Computed properties of In4Al2PSb5 (P3m1)

The starting structure is that of InSb (Cmc2_1), with 1/6 of the Sb replaced by P and 1/3 of the In replaced by Al in one ordered arrangement.

Method
VASP relaxed the cell in r2SCAN, with PBE PAW potentials (Al, P, In_d, Sb), a 520 eV cutoff, Gaussian smearing of 0.1 eV. A copy was also relaxed with PBEsol (VASP) and the machine-learned potential SevenNet-0.

Computing times, on virtual CPUs of a shared server
Method | k-points | One run
r2SCAN (VASP) | 9×9×2 | not given
r2SCAN (GPAW) | 9×9×2 | 4.6 min on 8 CPUs
PBEsol (VASP) | 9×9×2 | not given
r2SCAN+rVV10 (VASP) | 9×9×2 | not given
HSE06 (VASP) | 5×5×1 | not given
SevenNet-0 | n/a | under 1 s on 1 CPU
One run is the wall time to compute the 12-atom cell from scratch, at fixed geometry with those k-points, plus any analysis of its bands, orbitals and charges, which differs between methods.

The formation energy's elemental references include orthorhombic P.

Structure
The crystal is trigonal (P3m1). Its primitive cell in POSCAR format:
In4Al2PSb5
1.0
0 -4.4498 0
-3.8536 2.2249 0
0 0 -22.1042
Al P In Sb
2 1 4 5
Direct
0.6667 0.3333 0.9832
0.6667 0.3333 0.6707
0.3333 0.6667 0.9571
0.3333 0.6667 0.8405
0.3333 0.6667 0.5039
0.3333 0.6667 0.1523
0.6667 0.3333 0.328
0.6667 0.3333 0.7917
0.3333 0.6667 0.6322
0.6667 0.3333 0.4558
0.3333 0.6667 0.2801
0.6667 0.3333 0.1044

Stability
At 0 K, SevenNet-0 finds no imaginary vibration in a supercell of 48 atoms.

Properties
Property | r2SCAN | PBEsol | SevenNet-0
Formation energy (eV/atom) | −0.211 | −0.059 | −0.123
Volume per atom (Å³) | 31.59 | 31.13 | 32.44
Bulk modulus (GPa) | n/a | n/a | 42

It has no band gap in r2SCAN.